Crystal record: Zr4CrMn3 (P4/mmm)

This crystal was built from V4CrMn3 (P4/mmm) by replacing V by Mo, then replacing Mo by Zr. Under PBEsol, the cell relaxed in another spin state than its last run found. The relaxed state has a net moment of 2.6 μB per cell, against 1.7, and lies 0.011 eV per cell higher. The last PBEsol run on this cell left a force of 0.25 eV/Å, so it isn't at rest in the electronic state that this run found.

How was it computed?
VASP relaxed the cell in PBEsol, with PBE PAW potentials (Cr_pv, Mn_pv, Zr_sv), a 500 eV cutoff, Gaussian smearing of 0.1 eV. That geometry also served for r2SCAN (Quantum ESPRESSO) and rMS-RPBEl (VASP). A copy was also relaxed with the machine-learned potential PET-OMat-S.

Computing times, on virtual CPUs of a shared AMD EPYC server
Method | k-points | One run
PBEsol (VASP) | 12×12×3 | not given
r2SCAN (Quantum ESPRESSO) | 12×12×3 | 36 min on 16 CPUs
rMS-RPBEl (VASP) | 12×12×3 | not given
PET-OMat-S | n/a | under 1 s on 1 CPU
One run is the wall time to compute the 8-atom cell from scratch, at fixed geometry with those k-points, plus any analysis of its bands, orbitals and charges, which differs between methods.

The formation energy's elemental references include antiferromagnetic fcc Mn. rMS-RPBEl is a regularised meta-GGA “made simple”, meant for molecules on metals. The density of states is a broadened average over interpolated bands, and can be 20% or more from the value at the Fermi level itself. The spins were started parallel, and another order may lie lower.

Where are the atoms?
The crystal is tetragonal (P4/mmm). Its primitive cell in extended XYZ format, in Å:
8
Lattice="-3.161 0 0 0 -3.161 0 0 0 12.7084" pbc="T T T"
Zr 0 0 1.668
Zr 0 0 11.04
Zr 0 0 4.792
Zr 0 0 7.916
Cr -1.581 -1.581 0
Mn -1.581 -1.581 6.354
Mn -1.581 -1.581 3.176
Mn -1.581 -1.581 9.533

What does the calculation predict?
Property | Method and value
Formation energy (eV/atom) | PET-OMat-S gives −0.009
Spin moment per atom (μB) | r2SCAN gives 1.12, rMS-RPBEl gives 0.44
Volume per atom (Å³) | PET-OMat-S gives 16.57
Bulk modulus (GPa) | PET-OMat-S gives 122
Density of states at E_F (states/eV per atom) | r2SCAN gives 1.14, rMS-RPBEl gives 1.01

What is known of its stability?
At 0 K, PET-OMat-S finds no imaginary vibration in a supercell of 32 atoms.